Relaxed structures: InLiO

Superlattices of InLiO and InNaO were built with (001) interfaces. Each has n planes of Li and then n of Na, and n was varied. Indices refer to the conventional cell of the ordered crystal (P4/mmm). Each stands free: its atoms and lattice relaxed, so the two kinds of layer share one in-plane lattice. The two pure crystals are given unstrained, in the same structure.

In2NaLiO2 (P4/mmm), 2 + 2 superlattice, unstable to distortion according to a learned potential, relaxed in PBE (Quantum ESPRESSO):
{"group": "P4/mmm", "cell": {"a": 3.244, "c": 17.999}, "sites": [["In", "1c", 0.5, 0.5, 0], ["In", "1d", 0.5, 0.5, 0.5], ["In", "2h", 0.5, 0.5, 0.2528], ["Li", "2g", 0, 0, 0.3764], ["Na", "2g", 0, 0, 0.1264], ["O", "2h", 0.5, 0.5, 0.1269], ["O", "2h", 0.5, 0.5, 0.3766]]}
